Relaxed structures: HfTi2VO8

A uniaxial stress strained HfTi2VO8 along [100]. Positive strain is tensile. Indices refer to the conventional cell of the ordered crystal (Pm). The atoms and the rest of the lattice relaxed, so that the only stress is the imposed one.

HfTi2VO8 (Pm), +0.8% uniaxial strain along [100], spin-polarized, relaxed in r2SCAN:
{"group": "Pm", "cell": {"a": 4.651, "b": 3.04, "c": 9.2, "beta": 90.04}, "sites": [["Hf", "1b", 0.0055, 0.5, 0.0065], ["O", "1a", 0.1821, 0, 0.5927], ["O", "1a", 0.2095, 0, 0.1085], ["O", "1a", 0.7924, 0, 0.3974], ["O", "1a", 0.7957, 0, 0.8944], ["O", "1b", 0.297, 0.5, 0.3509], ["O", "1b", 0.3123, 0.5, 0.8375], ["O", "1b", 0.6783, 0.5, 0.16], ["O", "1b", 0.6891, 0.5, 0.6433], ["Ti", "1a", 0.5117, 0, 0.7462], ["Ti", "1b", 0.0145, 0.5, 0.4999], ["V", "1a", 0.5118, 0, 0.2627]]}

HfTi2VO8 (Pm), +0.8% uniaxial strain along [100], spin-polarized, relaxed in PBEsol:
{"group": "Pm", "cell": {"a": 4.652, "b": 3.016, "c": 9.202, "beta": 90.28}, "sites": [["Hf", "1b", 0.0065, 0.5, 0.9934], ["O", "1a", 0.1845, 0, 0.4075], ["O", "1a", 0.2059, 0, 0.8913], ["O", "1a", 0.793, 0, 0.1057], ["O", "1a", 0.7955, 0, 0.6023], ["O", "1b", 0.298, 0.5, 0.6509], ["O", "1b", 0.31, 0.5, 0.1631], ["O", "1b", 0.6717, 0.5, 0.8409], ["O", "1b", 0.6899, 0.5, 0.3571], ["Ti", "1a", 0.5129, 0, 0.2531], ["Ti", "1b", 0.0158, 0.5, 0.499], ["V", "1a", 0.5163, 0, 0.7356]]}

HfTi2VO8 (Pm), +1.6% uniaxial strain along [100], spin-polarized, relaxed in r2SCAN:
{"group": "Pm", "cell": {"a": 4.688, "b": 3.036, "c": 9.161, "beta": 90.0}, "sites": [["Hf", "1b", 0.9942, 0.5, 0.9935], ["O", "1a", 0.2025, 0, 0.1066], ["O", "1a", 0.2061, 0, 0.6037], ["O", "1a", 0.7926, 0, 0.8906], ["O", "1a", 0.8204, 0, 0.4064], ["O", "1b", 0.3128, 0.5, 0.3576], ["O", "1b", 0.3238, 0.5, 0.8411], ["O", "1b", 0.6858, 0.5, 0.1615], ["O", "1b", 0.7012, 0.5, 0.6481], ["Ti", "1a", 0.4874, 0, 0.2536], ["Ti", "1b", 0.9853, 0.5, 0.5001], ["V", "1a", 0.4876, 0, 0.7372]]}

HfTi2VO8 (Pm), +1.6% uniaxial strain along [100], spin-polarized, relaxed in PBEsol:
{"group": "Pm", "cell": {"a": 4.689, "b": 3.012, "c": 9.161, "beta": 90.31}, "sites": [["Hf", "1b", 0.0067, 0.5, 0.9934], ["O", "1a", 0.1817, 0, 0.4066], ["O", "1a", 0.2037, 0, 0.8903], ["O", "1a", 0.7949, 0, 0.1067], ["O", "1a", 0.7972, 0, 0.6034], ["O", "1b", 0.3002, 0.5, 0.6499], ["O", "1b", 0.3121, 0.5, 0.1621], ["O", "1b", 0.6696, 0.5, 0.8421], ["O", "1b", 0.6878, 0.5, 0.3581], ["Ti", "1a", 0.5136, 0, 0.2529], ["Ti", "1b", 0.0157, 0.5, 0.499], ["V", "1a", 0.5168, 0, 0.7356]]}

HfTi2VO8 (Pm), +2.4% uniaxial strain along [100], spin-polarized, relaxed in r2SCAN (doubtful):
{"group": "Pm", "cell": {"a": 4.725, "b": 3.032, "c": 9.122, "beta": 90.05}, "sites": [["Hf", "1b", 0.0061, 0.5, 0.9934], ["O", "1a", 0.1771, 0, 0.4057], ["O", "1a", 0.2054, 0, 0.8898], ["O", "1a", 0.7951, 0, 0.6047], ["O", "1a", 0.7989, 0, 0.1074], ["O", "1b", 0.3005, 0.5, 0.6473], ["O", "1b", 0.3159, 0.5, 0.1607], ["O", "1b", 0.6742, 0.5, 0.8422], ["O", "1b", 0.6854, 0.5, 0.3584], ["Ti", "1a", 0.5135, 0, 0.2533], ["Ti", "1b", 0.0149, 0.5, 0.5001], ["V", "1a", 0.513, 0, 0.737]]}

HfTi2VO8 (Pm), +2.4% uniaxial strain along [100], spin-polarized, relaxed in PBEsol:
{"group": "Pm", "cell": {"a": 4.726, "b": 3.008, "c": 9.122, "beta": 90.36}, "sites": [["Hf", "1b", 0.0069, 0.5, 0.9934], ["O", "1a", 0.1792, 0, 0.4057], ["O", "1a", 0.2017, 0, 0.8894], ["O", "1a", 0.7964, 0, 0.1076], ["O", "1a", 0.7987, 0, 0.6045], ["O", "1b", 0.3022, 0.5, 0.649], ["O", "1b", 0.3139, 0.5, 0.1611], ["O", "1b", 0.6678, 0.5, 0.8431], ["O", "1b", 0.686, 0.5, 0.3589], ["Ti", "1a", 0.5144, 0, 0.2527], ["Ti", "1b", 0.0156, 0.5, 0.4991], ["V", "1a", 0.5173, 0, 0.7355]]}

HfTi2VO8 (Pm), +2.4% uniaxial strain along [100], other dimensions held, spin-polarized, relaxed in r2SCAN:
{"group": "Pm", "cell": {"a": 4.725, "b": 3.042, "c": 9.243, "beta": 90.02}, "sites": [["Hf", "1b", 0.0069, 0.5, 0.0068], ["O", "1a", 0.1777, 0, 0.5918], ["O", "1a", 0.2058, 0, 0.1084], ["O", "1a", 0.7914, 0, 0.396], ["O", "1a", 0.7969, 0, 0.894], ["O", "1b", 0.2978, 0.5, 0.3514], ["O", "1b", 0.3138, 0.5, 0.8382], ["O", "1b", 0.6761, 0.5, 0.1591], ["O", "1b", 0.6869, 0.5, 0.6436], ["Ti", "1a", 0.5157, 0, 0.7478], ["Ti", "1b", 0.0167, 0.5, 0.4995], ["V", "1a", 0.5144, 0, 0.2633]]}

HfTi2VO8 (Pm), +2.4% uniaxial strain along [100], other dimensions held, spin-polarized, relaxed in PBEsol:
{"group": "Pm", "cell": {"a": 4.726, "b": 3.02, "c": 9.243, "beta": 90.25}, "sites": [["Hf", "1b", 0.0075, 0.5, 0.9934], ["O", "1a", 0.1798, 0, 0.4083], ["O", "1a", 0.2024, 0, 0.8915], ["O", "1a", 0.7943, 0, 0.1062], ["O", "1a", 0.7949, 0, 0.6035], ["O", "1b", 0.2996, 0.5, 0.6502], ["O", "1b", 0.3118, 0.5, 0.1623], ["O", "1b", 0.6703, 0.5, 0.8414], ["O", "1b", 0.6878, 0.5, 0.3568], ["Ti", "1a", 0.5162, 0, 0.2518], ["Ti", "1b", 0.017, 0.5, 0.4995], ["V", "1a", 0.5182, 0, 0.7352]]}
